Relaxed structures: CsPH

In CsPH, every Cs atom was replaced by K or Rb. Each began in the structure of CsPH, and the atoms and the lattice relaxed within its symmetry.

CsPH (P1), relaxed in PBEsol (GPAW):
6
Lattice="5.4203 0.0185 0.007 2.3604 5.8457 0.0424 2.659 -0.8748 5.8468" pbc="T T T"
Cs 0.013 -0.004 0.031
Cs 2.631 2.226 2.959
H 4.123 -0.382 3.163
P 5.493 -0.187 3.664
H 5.457 2.597 4.329
P 5.298 1.396 5.148

CsPH (P1), relaxed in AM05 (VASP):
6
Lattice="5.5218 0.0563 -0.0078 2.4431 6.0749 -0.0018 2.6876 -0.9266 5.9" pbc="T T T"
Cs 2.66 2.317 3.019
H 4.22 -0.32 3.137
P 5.589 -0.136 3.63
H 5.531 2.614 4.428
P 5.392 1.374 5.186
Cs 2.727 -0.894 5.875

CsPH (P1), relaxed in BEEF-vdW (VASP):
6
Lattice="5.6266 0.0802 0.0069 2.5144 6.1893 -0.0208 2.7505 -0.9564 5.9843" pbc="T T T"
Cs 0.045 0.013 0.001
Cs 2.714 2.379 3.024
H 4.371 -0.33 3.204
P 5.719 -0.129 3.717
H 5.613 2.639 4.462
P 5.491 1.427 5.245

CsPH (P1), relaxed in SCAN (VASP):
6
Lattice="5.5287 0.0587 0.024 2.45 5.9458 0.0417 2.7238 -0.876 5.9369" pbc="T T T"
Cs 2.482 5.934 0.078
Cs 2.696 2.283 2.989
H 4.277 -0.355 3.253
P 5.621 -0.14 3.75
H 5.538 2.634 4.387
P 5.412 1.456 5.207

KPH (P1), relaxed in r2SCAN (VASP) (doubtful: two programs disagree under PBEsol):
6
Lattice="5.0357 0.0099 -0.0271 2.1852 5.6061 -0.0524 2.4384 -0.9197 5.3844" pbc="T T T"
H 3.688 -0.442 2.791
K 2.446 2.079 2.754
P 5.058 -0.262 3.224
H 5.09 2.464 4.033
P 4.951 1.249 4.79
K 2.473 -0.876 5.36

KPH (P1), relaxed in BEEF-vdW (VASP):
6
Lattice="5.1699 0.0525 -0.0328 2.2902 5.7788 -0.131 2.4893 -0.9972 5.4204" pbc="T T T"
H 3.829 -0.442 2.759
K 2.497 2.128 2.771
P 5.204 -0.263 3.198
H 5.189 2.466 4.075
P 5.074 1.227 4.81
K 2.55 -0.9 5.367

KPH (P1), relaxed in SCAN (VASP):
6
Lattice="5.0165 0.0161 -0.028 2.1837 5.5913 -0.0566 2.4266 -0.9165 5.3669" pbc="T T T"
K 2.435 2.075 2.744
H 3.673 -0.442 2.786
P 5.044 -0.258 3.21
H 5.058 2.465 4.013
P 4.937 1.253 4.775
K 2.468 -0.875 5.342

RbPH (P1), relaxed in PBEsol (GPAW):
6
Lattice="5.1667 -0.0485 -0.0175 2.1768 5.6795 -0.0108 2.5212 -0.9276 5.5876" pbc="T T T"
Rb 5.155 -0.034 -0.018
Rb 2.51 2.119 2.841
H 3.798 -0.458 2.94
P 5.185 -0.286 3.393
H 5.244 2.467 4.187
P 5.063 1.239 4.955

RbPH (P1), relaxed in r2SCAN (VASP):
6
Lattice="5.2786 0.04 -0.0051 2.3223 5.7982 -0.007 2.5738 -0.8987 5.6401" pbc="T T T"
Rb 2.564 2.194 2.873
H 3.98 -0.392 2.998
P 5.339 -0.186 3.455
H 5.297 2.557 4.21
P 5.178 1.352 4.988
Rb 2.612 -0.882 5.634

RbPH (P1), relaxed in AM05 (VASP):
6
Lattice="5.2872 0.0347 -0.0221 2.3195 5.8744 -0.0466 2.561 -0.9447 5.6348" pbc="T T T"
H 3.944 -0.398 2.949
Rb 2.557 2.209 2.889
P 5.329 -0.201 3.383
H 5.306 2.532 4.244
P 5.188 1.279 4.982
Rb 2.605 -0.876 5.598

RbPH (P1), relaxed in BEEF-vdW (VASP):
6
Lattice="5.4015 0.0631 -0.0148 2.4002 5.9811 -0.0824 2.6194 -0.9838 5.6767" pbc="T T T"
Rb 2.606 2.248 2.889
H 4.1 -0.392 2.956
P 5.463 -0.202 3.432
H 5.403 2.545 4.252
P 5.284 1.318 5.009
Rb 2.67 -0.928 5.648

RbPH (P1), relaxed in SCAN (VASP):
6
Lattice="5.2456 0.0454 -0.0118 2.3132 5.7845 -0.01 2.5495 -0.8924 5.6243" pbc="T T T"
Rb 2.545 2.196 2.857
H 3.94 -0.39 2.995
P 5.305 -0.177 3.432
H 5.249 2.56 4.196
P 5.153 1.353 4.973
Rb 2.595 -0.881 5.62

RbPH (P1), held on the lattice of CsPH, relaxed in HSE06 (VASP):
6
Lattice="5.54 0.0614 -0.0093 2.4571 6.0845 -0.0098 2.6941 -0.9327 5.9157" pbc="T T T"
Rb 2.687 2.312 3.072
H 4.197 -0.335 3.171
P 5.583 -0.111 3.517
H 5.505 2.576 4.526
P 5.474 1.298 5.196
Rb 2.76 -0.784 5.845

RbPH (P1), held on the lattice of CsPH, relaxed in PBEsol (GPAW):
6
Lattice="5.4209 0.0179 0.0073 2.3599 5.8465 0.0423 2.6598 -0.8756 5.8469" pbc="T T T"
Rb 2.649 2.221 3.045
H 4.065 -0.378 3.151
P 5.47 -0.154 3.516
H 5.436 2.57 4.457
P 5.363 1.294 5.169
Rb 2.695 -0.786 5.802

RbPH (P1), held on the lattice of CsPH, relaxed in r2SCAN (VASP):
6
Lattice="5.5437 0.0607 0.0203 2.4593 5.9773 0.0405 2.727 -0.8796 5.9522" pbc="T T T"
Rb 2.711 2.28 3.098
H 4.24 -0.337 3.233
P 5.618 -0.099 3.611
H 5.534 2.614 4.537
P 5.481 1.359 5.245
Rb 2.773 -0.792 5.891

RbPH (P1), held on the lattice of CsPH, relaxed in BEEF-vdW (VASP):
6
Lattice="5.6266 0.0741 0.0104 2.5083 6.1872 -0.0188 2.7555 -0.9592 5.9855" pbc="T T T"
Rb 2.733 2.358 3.093
H 4.316 -0.323 3.191
P 5.699 -0.114 3.593
H 5.608 2.605 4.586
P 5.551 1.327 5.27
Rb 2.81 -0.837 5.921

RbPH (P1), held on the lattice of CsPH, relaxed in SCAN (VASP):
6
Lattice="5.5339 0.0536 0.0271 2.4475 5.946 0.0406 2.7308 -0.8815 5.9369" pbc="T T T"
Rb 2.714 2.267 3.092
H 4.233 -0.353 3.236
P 5.614 -0.11 3.597
H 5.518 2.599 4.526
P 5.484 1.343 5.234
Rb 2.773 -0.79 5.879
